Relaxed structures: WMo5N3

Biaxial strain was applied to WMo5N3 in the (0001) plane. Positive strain is tensile. The atoms and the rest of the lattice relaxed, so that the only stress is the imposed one.

WMo5N3 (P3m1), relaxed in PBEsol:
{"group": "P3m1", "cell": {"a": 2.873, "c": 14.825}, "sites": [["Mo", "1a", 0, 0, 0.0901], ["Mo", "1b", "1/3", "2/3", 0.2429], ["Mo", "1b", "1/3", "2/3", 0.7582], ["Mo", "1c", "2/3", "1/3", 0.4225], ["Mo", "1c", "2/3", "1/3", 0.9104], ["N", "1a", 0, 0, 0.3329], ["N", "1b", "1/3", "2/3", 0.0004], ["N", "1c", "2/3", "1/3", 0.6667], ["W", "1a", 0, 0, 0.5759]]}

WMo5N3 (P3m1), relaxed in r2SCAN+SOC:
{"group": "P3m1", "cell": {"a": 2.879, "c": 15.015}, "sites": [["Mo", "1a", 0, 0, 0.0906], ["Mo", "1b", "1/3", "2/3", 0.2425], ["Mo", "1b", "1/3", "2/3", 0.7586], ["Mo", "1c", "2/3", "1/3", 0.4231], ["Mo", "1c", "2/3", "1/3", 0.9099], ["N", "1a", 0, 0, 0.3331], ["N", "1b", "1/3", "2/3", 0.0004], ["N", "1c", "2/3", "1/3", 0.6662], ["W", "1a", 0, 0, 0.5756]]}

WMo5N3 (P3m1), relaxed in HSE06:
{"group": "P3m1", "cell": {"a": 2.86, "c": 14.916}, "sites": [["Mo", "1a", 0, 0, 0.0902], ["Mo", "1b", "1/3", "2/3", 0.2426], ["Mo", "1b", "1/3", "2/3", 0.7584], ["Mo", "1c", "2/3", "1/3", 0.4224], ["Mo", "1c", "2/3", "1/3", 0.9103], ["N", "1a", 0, 0, 0.3328], ["N", "1b", "1/3", "2/3", 0.0004], ["N", "1c", "2/3", "1/3", 0.6668], ["W", "1a", 0, 0, 0.576]]}

WMo5N3 (P3m1), +1% biaxial strain in the (0001) plane, relaxed in r2SCAN:
{"group": "P3m1", "cell": {"a": 2.908, "c": 14.886}, "sites": [["Mo", "1a", 0, 0, 0.0905], ["Mo", "1b", "1/3", "2/3", 0.2426], ["Mo", "1b", "1/3", "2/3", 0.7585], ["Mo", "1c", "2/3", "1/3", 0.423], ["Mo", "1c", "2/3", "1/3", 0.91], ["N", "1a", 0, 0, 0.3331], ["N", "1b", "1/3", "2/3", 0.0004], ["N", "1c", "2/3", "1/3", 0.6662], ["W", "1a", 0, 0, 0.5757]]}

WMo5N3 (P3m1), +1% biaxial strain in the (0001) plane, relaxed in PBEsol:
{"group": "P3m1", "cell": {"a": 2.901, "c": 14.698}, "sites": [["Mo", "1a", 0, 0, 0.09], ["Mo", "1b", "1/3", "2/3", 0.2431], ["Mo", "1b", "1/3", "2/3", 0.7581], ["Mo", "1c", "2/3", "1/3", 0.4223], ["Mo", "1c", "2/3", "1/3", 0.9106], ["N", "1a", 0, 0, 0.3329], ["N", "1b", "1/3", "2/3", 0.0004], ["N", "1c", "2/3", "1/3", 0.6667], ["W", "1a", 0, 0, 0.576]]}

WMo5N3 (P3m1), +1% biaxial strain in the (0001) plane, relaxed in r2SCAN+SOC:
{"group": "P3m1", "cell": {"a": 2.907, "c": 14.891}, "sites": [["Mo", "1a", 0, 0, 0.0905], ["Mo", "1b", "1/3", "2/3", 0.2426], ["Mo", "1b", "1/3", "2/3", 0.7586], ["Mo", "1c", "2/3", "1/3", 0.423], ["Mo", "1c", "2/3", "1/3", 0.91], ["N", "1a", 0, 0, 0.3331], ["N", "1b", "1/3", "2/3", 0.0004], ["N", "1c", "2/3", "1/3", 0.6662], ["W", "1a", 0, 0, 0.5757]]}

WMo5N3 (P3m1), +1% biaxial strain in the (0001) plane, relaxed in HSE06:
{"group": "P3m1", "cell": {"a": 2.888, "c": 14.812}, "sites": [["Mo", "1a", 0, 0, 0.0901], ["Mo", "1b", "1/3", "2/3", 0.2428], ["Mo", "1b", "1/3", "2/3", 0.7583], ["Mo", "1c", "2/3", "1/3", 0.4223], ["Mo", "1c", "2/3", "1/3", 0.9105], ["N", "1a", 0, 0, 0.3329], ["N", "1b", "1/3", "2/3", 0.0004], ["N", "1c", "2/3", "1/3", 0.6667], ["W", "1a", 0, 0, 0.5761]]}

WMo5N3 (P3m1), +2% biaxial strain in the (0001) plane, relaxed in r2SCAN:
{"group": "P3m1", "cell": {"a": 2.937, "c": 14.76}, "sites": [["Mo", "1a", 0, 0, 0.0904], ["Mo", "1b", "1/3", "2/3", 0.2427], ["Mo", "1b", "1/3", "2/3", 0.7585], ["Mo", "1c", "2/3", "1/3", 0.4228], ["Mo", "1c", "2/3", "1/3", 0.9102], ["N", "1a", 0, 0, 0.333], ["N", "1b", "1/3", "2/3", 0.0004], ["N", "1c", "2/3", "1/3", 0.6662], ["W", "1a", 0, 0, 0.5758]]}

WMo5N3 (P3m1), +2% biaxial strain in the (0001) plane, relaxed in PBEsol:
{"group": "P3m1", "cell": {"a": 2.93, "c": 14.55}, "sites": [["Mo", "1a", 0, 0, 0.0898], ["Mo", "1b", "1/3", "2/3", 0.2432], ["Mo", "1b", "1/3", "2/3", 0.758], ["Mo", "1c", "2/3", "1/3", 0.4222], ["Mo", "1c", "2/3", "1/3", 0.9108], ["N", "1a", 0, 0, 0.3328], ["N", "1b", "1/3", "2/3", 0.0005], ["N", "1c", "2/3", "1/3", 0.6666], ["W", "1a", 0, 0, 0.5761]]}

WMo5N3 (P3m1), +2% biaxial strain in the (0001) plane, relaxed in r2SCAN+SOC:
{"group": "P3m1", "cell": {"a": 2.936, "c": 14.764}, "sites": [["Mo", "1a", 0, 0, 0.0904], ["Mo", "1b", "1/3", "2/3", 0.2427], ["Mo", "1b", "1/3", "2/3", 0.7586], ["Mo", "1c", "2/3", "1/3", 0.4229], ["Mo", "1c", "2/3", "1/3", 0.9102], ["N", "1a", 0, 0, 0.333], ["N", "1b", "1/3", "2/3", 0.0004], ["N", "1c", "2/3", "1/3", 0.6662], ["W", "1a", 0, 0, 0.5757]]}

WMo5N3 (P3m1), +2% biaxial strain in the (0001) plane, relaxed in HSE06:
{"group": "P3m1", "cell": {"a": 2.917, "c": 14.696}, "sites": [["Mo", "1a", 0, 0, 0.09], ["Mo", "1b", "1/3", "2/3", 0.243], ["Mo", "1b", "1/3", "2/3", 0.7582], ["Mo", "1c", "2/3", "1/3", 0.4222], ["Mo", "1c", "2/3", "1/3", 0.9106], ["N", "1a", 0, 0, 0.3328], ["N", "1b", "1/3", "2/3", 0.0004], ["N", "1c", "2/3", "1/3", 0.6667], ["W", "1a", 0, 0, 0.5761]]}

WMo5N3 (P3m1), +3% biaxial strain in the (0001) plane, relaxed in r2SCAN:
{"group": "P3m1", "cell": {"a": 2.966, "c": 14.598}, "sites": [["Mo", "1a", 0, 0, 0.0904], ["Mo", "1b", "1/3", "2/3", 0.2427], ["Mo", "1b", "1/3", "2/3", 0.7586], ["Mo", "1c", "2/3", "1/3", 0.4229], ["Mo", "1c", "2/3", "1/3", 0.9102], ["N", "1a", 0, 0, 0.333], ["N", "1b", "1/3", "2/3", 0.0004], ["N", "1c", "2/3", "1/3", 0.6662], ["W", "1a", 0, 0, 0.5757]]}

WMo5N3 (P3m1), +3% biaxial strain in the (0001) plane, relaxed in PBEsol:
{"group": "P3m1", "cell": {"a": 2.959, "c": 14.394}, "sites": [["Mo", "1a", 0, 0, 0.0897], ["Mo", "1b", "1/3", "2/3", 0.2434], ["Mo", "1b", "1/3", "2/3", 0.7579], ["Mo", "1c", "2/3", "1/3", 0.4221], ["Mo", "1c", "2/3", "1/3", 0.911], ["N", "1a", 0, 0, 0.3328], ["N", "1b", "1/3", "2/3", 0.0005], ["N", "1c", "2/3", "1/3", 0.6666], ["W", "1a", 0, 0, 0.5762]]}

WMo5N3 (P3m1), +3% biaxial strain in the (0001) plane, relaxed in r2SCAN+SOC:
{"group": "P3m1", "cell": {"a": 2.965, "c": 14.61}, "sites": [["Mo", "1a", 0, 0, 0.0904], ["Mo", "1b", "1/3", "2/3", 0.2427], ["Mo", "1b", "1/3", "2/3", 0.7586], ["Mo", "1c", "2/3", "1/3", 0.4228], ["Mo", "1c", "2/3", "1/3", 0.9102], ["N", "1a", 0, 0, 0.333], ["N", "1b", "1/3", "2/3", 0.0005], ["N", "1c", "2/3", "1/3", 0.6662], ["W", "1a", 0, 0, 0.5757]]}

WMo5N3 (P3m1), +3% biaxial strain in the (0001) plane, relaxed in HSE06:
{"group": "P3m1", "cell": {"a": 2.946, "c": 14.536}, "sites": [["Mo", "1a", 0, 0, 0.09], ["Mo", "1b", "1/3", "2/3", 0.2429], ["Mo", "1b", "1/3", "2/3", 0.7584], ["Mo", "1c", "2/3", "1/3", 0.4221], ["Mo", "1c", "2/3", "1/3", 0.9106], ["N", "1a", 0, 0, 0.3328], ["N", "1b", "1/3", "2/3", 0.0005], ["N", "1c", "2/3", "1/3", 0.6667], ["W", "1a", 0, 0, 0.5761]]}

WMo5N3 (P3m1), +3% biaxial strain in the (0001) plane, other dimensions held, relaxed in r2SCAN:
{"group": "P3m1", "cell": {"a": 2.966, "c": 15.007}, "sites": [["Mo", "1a", 0, 0, 0.0901], ["Mo", "1b", "1/3", "2/3", 0.2431], ["Mo", "1b", "1/3", "2/3", 0.7582], ["Mo", "1c", "2/3", "1/3", 0.4228], ["Mo", "1c", "2/3", "1/3", 0.9104], ["N", "1a", 0, 0, 0.3332], ["N", "1b", "1/3", "2/3", 0.0004], ["N", "1c", "2/3", "1/3", 0.6659], ["W", "1a", 0, 0, 0.576]]}

WMo5N3 (P3m1), +3% biaxial strain in the (0001) plane, other dimensions held, relaxed in PBEsol:
{"group": "P3m1", "cell": {"a": 2.959, "c": 14.825}, "sites": [["Mo", "1a", 0, 0, 0.0895], ["Mo", "1b", "1/3", "2/3", 0.2437], ["Mo", "1b", "1/3", "2/3", 0.7575], ["Mo", "1c", "2/3", "1/3", 0.422], ["Mo", "1c", "2/3", "1/3", 0.9112], ["N", "1a", 0, 0, 0.333], ["N", "1b", "1/3", "2/3", 0.0005], ["N", "1c", "2/3", "1/3", 0.6663], ["W", "1a", 0, 0, 0.5764]]}

WMo5N3 (P3m1), +3% biaxial strain in the (0001) plane, other dimensions held, relaxed in r2SCAN+SOC:
{"group": "P3m1", "cell": {"a": 2.965, "c": 15.014}, "sites": [["Mo", "1a", 0, 0, 0.0901], ["Mo", "1b", "1/3", "2/3", 0.2431], ["Mo", "1b", "1/3", "2/3", 0.7582], ["Mo", "1c", "2/3", "1/3", 0.4228], ["Mo", "1c", "2/3", "1/3", 0.9104], ["N", "1a", 0, 0, 0.3332], ["N", "1b", "1/3", "2/3", 0.0004], ["N", "1c", "2/3", "1/3", 0.6659], ["W", "1a", 0, 0, 0.5759]]}

WMo5N3 (P3m1), +3% biaxial strain in the (0001) plane, other dimensions held, relaxed in HSE06:
{"group": "P3m1", "cell": {"a": 2.946, "c": 14.921}, "sites": [["Mo", "1a", 0, 0, 0.0897], ["Mo", "1b", "1/3", "2/3", 0.2433], ["Mo", "1b", "1/3", "2/3", 0.7579], ["Mo", "1c", "2/3", "1/3", 0.422], ["Mo", "1c", "2/3", "1/3", 0.9108], ["N", "1a", 0, 0, 0.333], ["N", "1b", "1/3", "2/3", 0.0004], ["N", "1c", "2/3", "1/3", 0.6664], ["W", "1a", 0, 0, 0.5763]]}
